Relaxed structures: TiAgAl2

In TiAgAl2, every Al atom was replaced by Ga or Pt. Each began in the structure of TiAgAl2, and the atoms and the lattice relaxed within its symmetry.

TiAgGa2 (P-6m2), relaxed in LDA (GPAW):
{"group": "P-6m2", "cell": {"a": 2.886, "c": 8.599}, "sites": [["Ag", "1f", "2/3", "1/3", 0.5], ["Ga", "2h", "1/3", "2/3", 0.2493], ["Ti", "1e", "2/3", "1/3", 0]]}

TiAgGa2 (P-6m2), relaxed in r2SCAN (our DFT code):
{"group": "P-6m2", "cell": {"a": 2.934, "c": 8.776}, "sites": [["Ag", "1f", "2/3", "1/3", 0.5], ["Ga", "2h", "1/3", "2/3", 0.2489], ["Ti", "1e", "2/3", "1/3", 0]]}

TiAgPt2 (P-6m2), relaxed in LDA (GPAW):
{"group": "P-6m2", "cell": {"a": 2.774, "c": 9.031}, "sites": [["Ag", "1f", "2/3", "1/3", 0.5], ["Pt", "2h", "1/3", "2/3", 0.2343], ["Ti", "1e", "2/3", "1/3", 0]]}

TiAgPt2 (P-6m2), relaxed in r2SCAN (our DFT code):
{"group": "P-6m2", "cell": {"a": 2.827, "c": 9.178}, "sites": [["Ag", "1f", "2/3", "1/3", 0.5], ["Pt", "2h", "1/3", "2/3", 0.2315], ["Ti", "1e", "2/3", "1/3", 0]]}

TiAgPt2 (P-6m2), held on the lattice of TiAgAl2, spin-polarized, relaxed in PBEsol (our DFT code):
{"group": "P-6m2", "cell": {"a": 2.887, "c": 8.901}, "sites": [["Ag", "1f", "2/3", "1/3", 0.5], ["Pt", "2h", "1/3", "2/3", 0.2318], ["Ti", "1e", "2/3", "1/3", 0]]}

TiAgPt2 (P-6m2), held on the lattice of TiAgAl2, spin-polarized, relaxed in LDA (GPAW):
{"group": "P-6m2", "cell": {"a": 2.862, "c": 8.807}, "sites": [["Ag", "1f", "2/3", "1/3", 0.5], ["Pt", "2h", "1/3", "2/3", 0.2333], ["Ti", "1e", "2/3", "1/3", 0]]}

TiAgPt2 (P-6m2), held on the lattice of TiAgAl2, spin-polarized, relaxed in r2SCAN (our DFT code):
{"group": "P-6m2", "cell": {"a": 2.898, "c": 8.966}, "sites": [["Ag", "1f", "2/3", "1/3", 0.5], ["Pt", "2h", "1/3", "2/3", 0.2296], ["Ti", "1e", "2/3", "1/3", 0]]}
